Relaxed structures from a DFT study of B on Ta's site in Ta3N5 (Cmcm)

They can include metastable forms and reference structures, such as a clean host or a free molecule. Learned potentials proposed many of the starting structures, and made any amorphous part.

A periodic cell (BN50Ta29, charge +1, atomic moments summing to 0.7 μB), relaxed in r2SCAN:
80
Lattice="0 -10.2616 0 0 0 10.2984 -9.6807 -5.1308 0" pbc="T T T"
Ta -7.721 -11.659 0.614
Ta -3.873 -11.653 0.616
Ta -9.667 -6.5 0.624
Ta -5.786 -6.522 0.625
N -9.667 -12.274 0.74
Ta -1.931 -6.547 0.657
N -5.8 -12.263 0.77
N -7.74 -7.113 0.772
N -3.861 -7.132 0.79
N -1.924 -2 0.779
N -7.705 -9.801 1.239
N -3.843 -9.81 1.235
N -0.022 -9.808 1.207
N -5.831 -4.673 1.231
N -1.978 -4.681 1.258
Ta -9.638 -13.439 2.556
N -7.748 -12.657 2.571
Ta -7.681 -8.268 2.572
Ta -3.836 -8.282 2.603
N -5.769 -7.621 2.596
N -1.886 -7.588 2.588
N -9.666 -7.501 2.586
Ta -5.837 -3.145 2.592
Ta -1.978 -3.14 2.583
N -3.889 -2.499 2.596
N -7.83 -9.768 3.936
N -3.859 -9.807 3.942
N -5.807 -4.676 3.929
N -1.759 -4.66 3.943
N -9.284 -14.873 3.997
Ta -9.637 -6.497 4.324
N -5.84 -12.253 4.419
N -7.706 -7.1 4.371
N -3.797 -7.133 4.439
N -1.937 -1.945 4.359
N -9.656 -12.431 4.494
Ta -3.881 -11.658 4.534
Ta -7.757 -11.614 4.544
Ta -1.864 -6.512 4.549
Ta -5.755 -6.517 4.56
B -9.245 -13.837 5.173
Ta -3.852 -8.95 5.812
Ta -7.758 -8.834 5.781
Ta -5.902 -3.777 5.774
Ta -1.928 -3.715 5.776
N -7.877 -13.517 5.871
N -5.822 -8.323 5.913
N -9.669 -7.949 5.913
N -3.854 -3.203 5.887
N -0.756 -9.289 5.958
N -1.833 -8.54 6.011
N -3.911 -10.796 6.388
N -7.792 -10.725 6.371
N -5.805 -5.641 6.38
N -1.924 -5.611 6.369
N -5.833 -13.012 7.672
Ta -7.805 -12.293 7.682
N -3.861 -7.843 7.699
Ta -5.779 -7.17 7.732
N -1.948 -2.748 7.748
Ta -3.899 -2.074 7.714
N -7.738 -7.863 7.762
Ta -1.897 -7.111 7.753
N -0.011 -7.643 7.916
Ta -0.005 -2.128 7.923
N -9.67 -5.629 8.986
N -7.697 -10.761 9.074
N -3.868 -10.786 9.082
N -5.797 -5.648 9.085
N -1.957 -5.631 9.106
N -7.728 -13.44 9.538
N -3.895 -3.193 9.544
Ta -0.003 -8.84 9.615
N -5.781 -8.316 9.553
N -1.951 -8.314 9.562
N -0.002 -3.224 9.552
Ta -7.683 -8.945 9.688
Ta -3.856 -8.929 9.688
Ta -5.833 -3.795 9.687
Ta -2.002 -3.805 9.722

A periodic cell (BN50Ta29, charge +3, atomic moments summing to 0.7 μB), relaxed in r2SCAN:
80
Lattice="0 -10.2616 0 0 0 10.2984 -9.6807 -5.1308 0" pbc="T T T"
Ta -7.733 -11.604 0.596
Ta -3.89 -11.626 0.597
Ta -9.64 -6.476 0.61
Ta -5.768 -6.488 0.602
Ta -1.946 -6.49 0.695
N -9.673 -12.223 0.758
N -5.816 -12.233 0.751
N -7.718 -7.083 0.761
N -3.858 -7.098 0.802
N -1.921 -1.961 0.752
N -3.863 -9.783 1.224
N -0.015 -9.778 1.235
N -7.706 -9.749 1.207
N -5.856 -4.645 1.21
N -2.001 -4.616 1.252
Ta -9.657 -13.411 2.5
N -7.761 -12.647 2.567
Ta -3.827 -8.284 2.616
Ta -7.673 -8.224 2.555
N -5.749 -7.608 2.612
N -1.885 -7.543 2.575
N -9.665 -7.444 2.591
Ta -5.839 -3.118 2.56
Ta -1.972 -3.075 2.569
N -3.891 -2.441 2.576
N -7.834 -9.731 3.912
N -5.753 -4.664 3.903
N -1.787 -4.614 3.9
N -3.761 -9.794 3.956
N -9.383 -14.836 4.139
N -5.844 -12.241 4.391
N -7.691 -7.069 4.384
Ta -9.622 -6.497 4.371
Ta -1.846 -6.416 4.446
N -1.945 -1.982 4.404
N -9.668 -12.426 4.527
Ta -7.717 -11.561 4.509
Ta -3.888 -11.65 4.506
N -3.738 -7.157 4.49
Ta -5.727 -6.49 4.519
B -9.018 -13.714 4.983
N -7.853 -13.486 5.831
Ta -7.791 -8.835 5.771
Ta -5.852 -3.779 5.762
Ta -1.934 -3.71 5.797
Ta -3.996 -8.949 5.852
N -5.827 -8.359 5.901
N -9.675 -8.016 5.898
N -3.866 -3.212 5.89
N -7.795 -10.711 6.347
N -1.889 -5.675 6.307
N -4.113 -10.815 6.363
N -1.758 -9.712 6.402
N -5.808 -5.64 6.35
N -0.954 -10.542 6.468
N -3.769 -7.824 7.595
N -5.864 -13.014 7.658
Ta -7.829 -12.263 7.673
Ta -3.939 -12.323 7.702
N -7.731 -7.773 7.723
Ta -5.772 -7.128 7.731
N -1.962 -2.74 7.724
N -0.057 -7.662 7.841
Ta -1.883 -6.953 7.87
Ta -0.022 -2.021 7.856
N -7.734 -10.723 9.045
N -9.627 -5.57 9.028
N -3.833 -10.757 9.06
N -5.759 -5.618 9.066
N -1.894 -5.552 9.138
N -7.754 -13.39 9.518
N -9.674 -8.264 9.511
N -5.758 -8.288 9.504
N -3.907 -3.159 9.536
Ta -0.011 -8.804 9.618
N -1.955 -8.251 9.591
Ta -7.691 -8.892 9.652
Ta -3.838 -8.916 9.695
Ta -5.849 -3.754 9.672
Ta -1.986 -3.689 9.736

A periodic cell (BN100Ta59, charge -2), relaxed in r2SCAN:
160
Lattice="5.8084 -5.1308 10.2984 5.8084 -5.1308 -10.2984 13.553 5.1308 0" pbc="T T T"
Ta 15.476 -1.355 -9.679
N 13.548 -1.963 -9.529
N 5.777 -4.656 -9.013
Ta 9.685 -3.115 -7.711
Ta 13.547 -3.101 -7.716
N 11.617 -2.407 -7.716
N 15.483 -2.425 -7.713
N 9.681 -4.66 -6.376
N 13.548 -4.635 -6.368
N 15.461 0.502 -6.379
N 6.094 -4.532 -6.153
N 9.669 -2.001 -5.877
N 13.549 -1.958 -5.897
N 21.331 -1.997 -5.935
N 17.437 -1.899 -5.921
Ta 9.7 -6.504 -5.771
Ta 7.702 -1.378 -5.781
Ta 11.598 -1.372 -5.759
Ta 19.394 -1.359 -5.802
Ta 15.485 -1.327 -5.755
B 6.604 -4.359 -4.76
Ta 9.642 -3.768 -4.514
Ta 13.551 -3.745 -4.519
Ta 17.441 -3.724 -4.513
Ta 15.519 1.43 -4.521
N 7.62 -3.321 -4.403
N 11.613 -3.166 -4.388
N 15.504 -3.151 -4.389
N 3.818 -3.051 -4.384
N 19.377 -3.06 -4.437
N 13.537 1.994 -4.381
N 19.744 -0.398 -3.973
N 9.694 -5.626 -3.925
N 13.554 -5.602 -3.914
N 7.739 -0.523 -3.935
N 11.609 -0.48 -3.918
N 15.51 -0.456 -3.924
N 11.62 -7.836 -2.553
Ta 9.698 -7.146 -2.56
Ta 13.56 -7.142 -2.56
N 9.666 -2.732 -2.603
N 13.555 -2.687 -2.579
N 21.308 -2.69 -2.58
N 17.462 -2.614 -2.597
Ta 3.905 -2.047 -2.639
Ta 7.672 -2.048 -2.584
Ta 11.602 -2.029 -2.583
Ta 15.51 -1.984 -2.588
Ta 19.43 -1.86 -2.634
N 11.604 2.431 -2.564
Ta 13.551 3.116 -2.561
N 15.451 2.417 -2.544
N 5.799 -2.541 -2.385
N 9.695 -5.622 -1.212
N 13.554 -5.604 -1.216
N 17.444 -5.591 -1.229
N 21.292 -5.602 -1.224
N 3.828 -0.468 -1.213
N 7.756 -0.485 -1.222
N 11.6 -0.481 -1.222
N 15.466 -0.469 -1.224
N 19.317 -0.433 -1.224
N 11.619 -3.154 -0.767
N 15.503 -3.153 -0.782
N 19.372 -3.113 -0.792
N 9.671 1.98 -0.751
N 9.678 -8.292 -0.743
N 13.55 -8.28 -0.741
N 3.843 -3.155 -0.741
N 7.766 -3.166 -0.741
N 13.529 1.983 -0.735
Ta 11.612 -8.884 -0.565
Ta 9.682 -3.766 -0.615
Ta 5.79 -3.695 -0.639
Ta 13.563 -3.749 -0.622
Ta 17.455 -3.724 -0.64
Ta 21.278 -3.742 -0.619
Ta 7.741 1.356 -0.614
Ta 11.605 1.369 -0.612
Ta 15.476 1.387 -0.622
Ta 9.689 -6.506 0.65
Ta 13.554 -6.497 0.634
Ta 17.423 -6.478 0.613
Ta 3.867 -1.355 0.597
Ta 7.758 -1.369 0.617
Ta 11.612 -1.365 0.623
Ta 15.485 -1.359 0.611
Ta 19.358 -1.34 0.61
Ta 13.543 3.773 0.635
N 17.421 -1.953 0.75
N 11.624 -7.1 0.794
N 15.498 -7.08 0.768
N 5.812 -1.95 0.764
N 9.689 -1.975 0.768
N 13.552 -1.967 0.758
N 21.291 -1.952 0.762
N 11.604 3.172 0.776
N 15.482 3.171 0.774
N 5.826 -4.635 1.241
N 9.7 -4.649 1.234
N 13.555 -4.637 1.227
N 17.443 -4.621 1.211
N 21.262 -4.637 1.22
N 3.891 0.493 1.233
N 7.748 0.488 1.234
N 11.609 0.489 1.237
N 15.478 0.483 1.23
N 9.667 -7.613 2.576
N 13.582 -7.565 2.567
Ta 5.817 -3.118 2.568
Ta 9.679 -3.13 2.605
Ta 13.553 -3.112 2.581
Ta 17.42 -3.104 2.571
Ta 21.284 -3.1 2.58
N 3.887 -2.445 2.568
N 7.755 -2.421 2.582
N 11.62 -2.421 2.585
N 15.484 -2.417 2.573
N 19.337 -2.404 2.567
Ta 11.603 2.038 2.582
Ta 15.508 2.02 2.569
N 13.558 2.718 2.591
Ta 11.631 -8.238 2.667
N 5.804 -4.642 3.941
N 9.619 -4.635 3.948
N 13.589 -4.645 3.93
N 17.407 -4.646 3.924
N 11.632 0.516 3.939
N 15.489 0.479 3.924
N 11.614 -6.903 4.221
N 5.82 -1.965 4.394
N 13.552 -1.976 4.4
N 17.412 -1.967 4.395
N 21.273 -1.956 4.365
N 9.69 -1.932 4.395
Ta 7.749 -1.354 4.541
Ta 15.483 -1.362 4.539
Ta 19.355 -1.369 4.54
Ta 11.623 -1.345 4.54
Ta 9.715 -6.561 4.598
Ta 9.683 -3.765 5.749
Ta 5.82 -3.764 5.777
Ta 13.554 -3.777 5.773
Ta 17.424 -3.757 5.768
Ta 15.5 1.385 5.766
N 3.879 -3.174 5.917
N 15.483 -3.161 5.921
N 7.751 -3.149 5.926
N 11.622 -3.14 5.916
N 9.737 -5.581 6.409
N 15.463 -0.471 6.38
N 19.369 -0.475 6.394
N 11.657 -0.449 6.383
N 9.684 -2.665 7.739
N 13.552 -2.708 7.726
Ta 11.621 -2.005 7.732
Ta 15.484 -2.013 7.733
N 19.364 -0.469 9.099
N 11.62 -3.145 9.54
Ta 9.68 -3.764 9.68

A periodic cell (BN100Ta59), relaxed in r2SCAN:
160
Lattice="5.8084 -5.1308 10.2984 5.8084 -5.1308 -10.2984 13.553 5.1308 0" pbc="T T T"
Ta 15.485 -1.369 -9.66
N 13.548 -1.959 -9.532
N 5.803 -4.655 -9.018
Ta 9.682 -3.096 -7.737
Ta 13.546 -3.11 -7.719
N 11.613 -2.413 -7.714
N 15.471 -2.439 -7.733
N 9.665 -4.627 -6.373
N 13.551 -4.639 -6.372
N 15.47 0.517 -6.361
N 6.085 -4.453 -6.165
Ta 19.399 -1.217 -6.051
N 17.427 -1.888 -5.999
N 21.318 -1.939 -5.983
N 13.562 -1.962 -5.902
N 9.696 -1.949 -5.894
Ta 9.683 -6.476 -5.785
N 5.904 -2.066 -5.827
Ta 7.827 -1.27 -5.783
Ta 11.637 -1.348 -5.759
Ta 15.505 -1.317 -5.764
B 6.473 -3.358 -5.308
Ta 9.649 -3.765 -4.52
Ta 13.549 -3.745 -4.529
Ta 17.412 -3.705 -4.538
N 7.646 -3.185 -4.461
Ta 15.524 1.413 -4.493
N 11.613 -3.166 -4.398
N 15.519 -3.153 -4.396
N 3.818 -3.079 -4.358
N 19.365 -2.866 -4.405
N 13.545 2.007 -4.381
N 19.378 -1.338 -4.133
N 9.674 -5.616 -3.924
N 13.555 -5.601 -3.923
N 11.617 -0.469 -3.919
N 15.52 -0.475 -3.92
N 7.791 -0.447 -3.935
N 11.609 -7.832 -2.561
Ta 13.566 -7.134 -2.572
N 9.655 -2.726 -2.617
N 13.56 -2.682 -2.589
Ta 3.913 -2.057 -2.632
Ta 7.687 -2.006 -2.596
Ta 11.601 -2.021 -2.592
Ta 15.504 -1.998 -2.562
N 11.608 2.449 -2.566
Ta 13.557 3.121 -2.571
Ta 9.674 -7.143 -2.547
N 21.31 -2.756 -2.514
N 17.424 -2.737 -2.51
N 15.456 2.419 -2.539
N 5.817 -2.547 -2.399
Ta 19.364 -2.063 -2.307
N 9.664 -5.614 -1.217
N 13.564 -5.59 -1.231
N 17.414 -5.598 -1.208
N 21.314 -5.605 -1.207
N 3.843 -0.47 -1.218
N 7.751 -0.475 -1.229
N 11.596 -0.475 -1.237
N 15.49 -0.476 -1.225
N 19.371 -0.471 -1.224
N 13.558 -8.269 -0.757
N 3.859 -3.17 -0.752
N 7.768 -3.152 -0.755
N 11.608 -3.142 -0.782
N 9.67 1.987 -0.762
N 9.705 -8.284 -0.722
Ta 5.807 -3.688 -0.652
N 15.471 -3.144 -0.735
N 13.535 1.991 -0.738
Ta 11.635 -8.88 -0.621
Ta 17.388 -3.765 -0.579
Ta 21.338 -3.776 -0.573
Ta 9.674 -3.748 -0.623
Ta 13.541 -3.741 -0.624
N 19.367 -3.232 -0.618
Ta 7.74 1.367 -0.617
Ta 11.601 1.372 -0.623
Ta 15.49 1.384 -0.63
Ta 9.683 -6.475 0.633
Ta 13.583 -6.466 0.618
Ta 17.427 -6.49 0.635
Ta 7.757 -1.366 0.612
Ta 11.6 -1.353 0.609
Ta 15.483 -1.352 0.626
Ta 3.876 -1.348 0.59
Ta 13.552 3.742 0.598
N 5.818 -1.971 0.745
Ta 19.365 -1.348 0.713
N 11.635 -7.079 0.757
N 15.499 -7.086 0.753
N 9.683 -1.977 0.766
N 13.541 -1.942 0.756
N 17.423 -1.949 0.783
N 21.313 -1.949 0.795
N 11.61 3.171 0.762
N 15.497 3.177 0.751
N 5.824 -4.634 1.236
N 9.705 -4.635 1.228
N 13.544 -4.616 1.225
N 3.881 0.5 1.231
N 7.741 0.488 1.224
N 11.587 0.489 1.218
N 15.491 0.491 1.224
N 21.348 -4.652 1.266
N 17.375 -4.646 1.264
Ta 11.638 -8.211 2.498
N 13.564 2.685 2.52
N 9.724 -7.555 2.606
N 13.579 -7.49 2.559
Ta 5.819 -3.11 2.573
Ta 9.69 -3.121 2.604
Ta 13.541 -3.062 2.564
Ta 17.406 -3.092 2.591
Ta 21.315 -3.091 2.598
N 3.896 -2.432 2.56
N 7.757 -2.427 2.581
N 11.611 -2.394 2.588
N 15.481 -2.398 2.584
N 19.364 -2.418 2.586
Ta 11.588 2.036 2.566
Ta 15.527 2.025 2.556
N 9.743 -4.665 3.943
N 5.806 -4.636 3.937
N 13.547 -4.583 3.916
N 17.432 -4.624 3.941
N 11.635 0.526 3.939
N 15.478 0.517 3.937
N 5.812 -1.961 4.394
N 9.686 -1.943 4.4
N 13.551 -1.931 4.392
N 17.421 -1.938 4.395
N 21.314 -1.932 4.386
Ta 7.747 -1.357 4.533
Ta 11.62 -1.333 4.548
Ta 15.482 -1.331 4.548
Ta 9.723 -6.578 4.616
Ta 19.367 -1.357 4.557
Ta 9.695 -3.769 5.747
Ta 5.82 -3.747 5.767
Ta 13.556 -3.71 5.786
Ta 17.429 -3.738 5.78
Ta 15.516 1.425 5.767
N 3.855 -3.151 5.907
N 7.752 -3.162 5.917
N 11.618 -3.118 5.915
N 15.492 -3.116 5.912
N 9.735 -5.591 6.408
N 19.371 -0.461 6.393
N 11.692 -0.422 6.388
N 15.424 -0.427 6.389
N 9.684 -2.661 7.728
N 13.552 -2.678 7.723
Ta 11.617 -1.986 7.736
Ta 15.488 -1.99 7.734
N 19.373 -0.462 9.085
N 11.62 -3.145 9.533
Ta 9.686 -3.765 9.667

A periodic cell (BN100Ta59, charge +2), relaxed in r2SCAN:
160
Lattice="5.8084 -5.1308 10.2984 5.8084 -5.1308 -10.2984 13.553 5.1308 0" pbc="T T T"
Ta 15.486 -1.369 -9.689
N 13.549 -1.949 -9.535
N 5.801 -4.65 -9.065
Ta 9.664 -3.103 -7.723
Ta 13.523 -3.115 -7.735
N 11.594 -2.418 -7.726
N 15.473 -2.444 -7.732
N 9.663 -4.635 -6.381
N 13.543 -4.643 -6.386
N 15.491 0.486 -6.373
N 6.123 -4.578 -6.255
Ta 19.381 -1.367 -5.994
N 9.652 -1.962 -5.899
N 13.531 -1.968 -5.92
N 17.412 -1.897 -5.946
N 21.321 -1.936 -5.939
Ta 9.698 -6.474 -5.767
N 5.831 -2.131 -5.824
Ta 11.595 -1.36 -5.769
Ta 15.466 -1.372 -5.784
Ta 7.743 -1.331 -5.781
B 6.268 -3.503 -5.137
Ta 9.592 -3.749 -4.529
Ta 13.523 -3.749 -4.541
Ta 17.436 -3.667 -4.53
Ta 15.4 1.329 -4.515
N 5.022 -4.116 -4.395
N 3.969 -3.425 -4.417
N 7.605 -3.222 -4.435
N 11.59 -3.158 -4.41
N 15.503 -3.159 -4.405
N 19.363 -2.779 -4.388
N 13.519 1.97 -4.394
N 9.67 -5.611 -3.933
N 13.548 -5.605 -3.936
N 7.758 -0.466 -3.943
N 11.578 -0.471 -3.931
N 15.4 -0.503 -3.927
N 11.619 -7.831 -2.586
Ta 9.69 -7.138 -2.573
Ta 13.563 -7.132 -2.591
N 9.642 -2.718 -2.623
N 13.536 -2.699 -2.595
Ta 7.678 -2.008 -2.613
Ta 11.581 -2.024 -2.608
Ta 15.462 -2.026 -2.567
N 15.519 2.428 -2.642
N 11.61 2.467 -2.585
Ta 13.564 3.128 -2.597
N 17.406 -2.699 -2.547
N 21.306 -2.69 -2.545
Ta 3.906 -1.902 -2.508
N 5.778 -2.491 -2.403
Ta 19.352 -2.102 -2.36
N 19.358 -0.47 -1.317
N 9.684 -5.611 -1.228
N 13.548 -5.595 -1.238
N 17.392 -5.593 -1.221
N 21.322 -5.595 -1.222
N 3.85 -0.453 -1.208
N 7.752 -0.466 -1.237
N 11.607 -0.466 -1.247
N 15.499 -0.484 -1.232
N 9.703 -8.289 -0.755
N 13.559 -8.266 -0.77
N 7.748 -3.155 -0.773
N 11.595 -3.134 -0.785
N 9.676 1.996 -0.774
N 13.558 1.998 -0.789
Ta 5.8 -3.698 -0.679
N 15.459 -3.155 -0.747
N 19.359 -3.199 -0.743
N 3.845 -3.15 -0.731
Ta 11.641 -8.869 -0.629
Ta 17.359 -3.767 -0.586
Ta 21.36 -3.766 -0.589
Ta 9.663 -3.747 -0.636
Ta 13.517 -3.748 -0.627
Ta 7.742 1.375 -0.636
Ta 11.61 1.382 -0.649
Ta 15.493 1.369 -0.641
Ta 9.687 -6.474 0.614
Ta 13.554 -6.469 0.609
Ta 17.424 -6.491 0.624
Ta 3.868 -1.364 0.644
Ta 7.748 -1.355 0.593
Ta 15.479 -1.355 0.624
Ta 11.608 -1.344 0.597
Ta 13.552 3.769 0.559
N 15.485 -7.094 0.749
N 5.81 -1.97 0.74
Ta 19.366 -1.345 0.666
N 11.623 -7.095 0.751
N 9.679 -1.964 0.753
N 17.43 -1.952 0.762
N 21.306 -1.959 0.763
N 13.542 -1.946 0.75
N 11.622 3.175 0.754
N 15.479 3.176 0.762
N 5.816 -4.639 1.19
N 9.681 -4.632 1.216
N 13.527 -4.622 1.218
N 17.401 -4.636 1.24
N 21.324 -4.644 1.238
N 3.867 0.497 1.225
N 7.727 0.494 1.212
N 11.602 0.507 1.209
N 15.478 0.5 1.214
Ta 11.649 -8.257 2.528
N 9.712 -7.564 2.577
N 13.551 -7.508 2.559
Ta 5.837 -3.115 2.556
Ta 9.699 -3.095 2.564
Ta 13.535 -3.079 2.567
Ta 17.41 -3.086 2.587
Ta 21.322 -3.106 2.584
N 3.886 -2.441 2.554
N 7.755 -2.431 2.567
N 11.616 -2.384 2.571
N 15.483 -2.404 2.575
N 19.38 -2.402 2.569
Ta 11.57 2.029 2.554
Ta 15.535 2.024 2.555
N 13.555 2.775 2.58
N 9.797 -4.654 3.908
N 5.838 -4.646 3.908
N 13.502 -4.619 3.914
N 17.404 -4.627 3.923
N 11.65 0.537 3.93
N 15.448 0.531 3.93
N 5.811 -1.974 4.374
N 9.688 -1.967 4.392
N 21.348 -1.992 4.434
N 13.548 -1.938 4.384
N 17.426 -1.928 4.387
Ta 9.724 -6.5 4.494
Ta 7.749 -1.36 4.521
Ta 19.375 -1.357 4.523
Ta 11.625 -1.317 4.542
Ta 15.475 -1.318 4.541
Ta 9.692 -3.758 5.755
Ta 17.387 -3.75 5.764
Ta 5.816 -3.748 5.754
Ta 13.541 -3.733 5.763
Ta 15.474 1.458 5.77
N 3.854 -3.163 5.905
N 7.752 -3.162 5.897
N 11.615 -3.123 5.908
N 15.475 -3.115 5.9
N 9.644 -5.64 6.336
N 19.372 -0.474 6.358
N 11.687 -0.411 6.375
N 15.412 -0.414 6.375
N 9.685 -2.689 7.712
N 13.548 -2.671 7.716
Ta 11.622 -1.977 7.713
Ta 15.483 -1.979 7.713
N 19.391 -0.458 9.054
N 11.617 -3.129 9.529
Ta 9.687 -3.716 9.694

A periodic cell (BN100Ta59, charge +4), relaxed in r2SCAN:
160
Lattice="5.8084 -5.1308 10.2984 5.8084 -5.1308 -10.2984 13.553 5.1308 0" pbc="T T T"
Ta 15.49 -1.383 -9.689
N 13.553 -1.956 -9.53
N 5.795 -4.674 -9.047
Ta 9.656 -3.104 -7.708
Ta 13.524 -3.127 -7.731
N 11.593 -2.428 -7.723
N 15.476 -2.45 -7.727
N 13.556 -4.66 -6.384
N 9.68 -4.642 -6.372
N 15.539 0.488 -6.352
N 6.071 -4.607 -6.133
Ta 19.401 -1.418 -6.004
N 9.646 -1.95 -5.894
N 13.531 -1.978 -5.923
N 21.336 -1.953 -5.945
N 17.417 -1.901 -5.928
Ta 9.711 -6.488 -5.764
N 5.8 -2.196 -5.779
Ta 11.603 -1.368 -5.78
Ta 15.464 -1.373 -5.785
Ta 7.76 -1.311 -5.792
B 6.467 -3.47 -5.321
Ta 9.637 -3.769 -4.524
Ta 13.532 -3.761 -4.541
Ta 17.433 -3.678 -4.529
N 7.621 -3.237 -4.466
Ta 15.272 1.374 -4.489
N 11.594 -3.164 -4.413
N 15.497 -3.166 -4.401
N 19.378 -2.836 -4.405
N 13.478 1.905 -4.414
N 7.735 -0.475 -3.955
N 9.687 -5.621 -3.929
N 13.547 -5.618 -3.934
N 11.548 -0.484 -3.937
N 15.332 -0.505 -3.926
N 17.62 0.672 -3.878
N 18.417 -0.102 -3.755
N 15.564 2.436 -2.723
N 11.624 -7.857 -2.575
Ta 9.689 -7.151 -2.575
Ta 13.562 -7.137 -2.584
N 9.625 -2.718 -2.633
N 13.525 -2.713 -2.592
N 17.408 -2.682 -2.564
Ta 7.645 -2.011 -2.622
Ta 11.571 -2.028 -2.608
Ta 15.443 -2.034 -2.577
N 11.619 2.482 -2.598
Ta 13.549 3.143 -2.576
N 21.307 -2.694 -2.549
N 5.728 -2.53 -2.463
Ta 19.36 -2.108 -2.365
Ta 3.9 -1.824 -2.422
N 7.718 -0.471 -1.255
N 11.614 -0.467 -1.254
N 19.382 -0.475 -1.291
N 9.679 -5.615 -1.236
N 13.54 -5.603 -1.229
N 17.388 -5.593 -1.217
N 21.321 -5.601 -1.217
N 15.531 -0.488 -1.238
N 3.871 -0.422 -1.163
N 9.706 -8.296 -0.757
N 13.556 -8.268 -0.757
N 7.725 -3.151 -0.795
N 15.459 -3.155 -0.75
N 19.362 -3.206 -0.753
N 11.584 -3.14 -0.791
N 9.68 1.985 -0.782
N 13.578 1.993 -0.803
Ta 5.794 -3.702 -0.665
Ta 9.652 -3.745 -0.654
N 3.836 -3.141 -0.719
Ta 11.613 1.376 -0.652
Ta 11.644 -8.871 -0.633
Ta 13.509 -3.75 -0.631
Ta 17.363 -3.769 -0.589
Ta 21.362 -3.771 -0.589
Ta 15.504 1.345 -0.613
Ta 7.737 1.374 -0.642
Ta 9.675 -6.469 0.595
Ta 13.545 -6.465 0.619
Ta 17.435 -6.491 0.631
Ta 7.736 -1.351 0.583
Ta 15.488 -1.381 0.618
Ta 11.61 -1.348 0.589
Ta 13.556 3.744 0.565
N 5.803 -1.973 0.744
N 9.67 -1.962 0.73
N 13.544 -1.95 0.743
Ta 3.864 -1.361 0.695
Ta 19.378 -1.354 0.665
N 11.615 -7.114 0.762
N 15.479 -7.089 0.766
N 17.442 -1.959 0.769
N 21.309 -1.97 0.76
N 11.628 3.164 0.755
N 15.482 3.172 0.783
N 21.324 -4.654 1.243
N 5.821 -4.642 1.193
N 9.667 -4.628 1.204
N 13.51 -4.622 1.22
N 17.414 -4.634 1.236
N 3.85 0.504 1.249
N 7.73 0.49 1.202
N 11.606 0.503 1.202
N 15.483 0.486 1.209
Ta 11.623 -8.288 2.498
Ta 9.691 -3.078 2.53
N 9.71 -7.567 2.563
N 13.523 -7.527 2.576
Ta 5.852 -3.119 2.554
Ta 13.526 -3.07 2.56
Ta 17.413 -3.087 2.585
Ta 21.334 -3.143 2.589
N 3.897 -2.448 2.56
N 7.755 -2.418 2.562
N 11.606 -2.376 2.561
N 15.484 -2.41 2.575
N 19.402 -2.413 2.587
Ta 11.563 2.009 2.558
Ta 15.545 2.003 2.559
N 13.56 2.739 2.575
N 5.868 -4.66 3.902
N 9.755 -4.645 3.88
N 13.485 -4.615 3.906
N 17.386 -4.633 3.919
N 11.613 0.523 3.93
N 15.465 0.516 3.927
Ta 9.731 -6.447 4.405
N 5.821 -2 4.385
N 9.685 -2.027 4.415
N 13.537 -1.946 4.384
N 17.431 -1.929 4.388
N 21.399 -2.029 4.501
Ta 7.754 -1.375 4.527
Ta 19.373 -1.354 4.499
Ta 11.614 -1.329 4.543
Ta 15.472 -1.33 4.535
Ta 5.818 -3.763 5.764
Ta 9.686 -3.767 5.788
Ta 17.326 -3.776 5.754
Ta 13.519 -3.733 5.767
Ta 15.485 1.435 5.769
N 3.867 -3.167 5.908
N 7.753 -3.187 5.914
N 11.602 -3.136 5.919
N 15.452 -3.118 5.901
N 9.707 -5.725 6.282
N 19.355 -0.504 6.344
N 11.676 -0.42 6.374
N 15.42 -0.427 6.372
N 9.681 -2.712 7.717
N 13.541 -2.671 7.717
Ta 11.619 -1.975 7.72
Ta 15.478 -1.975 7.716
N 19.404 -0.471 9.059
N 11.617 -3.122 9.54
Ta 9.688 -3.672 9.733
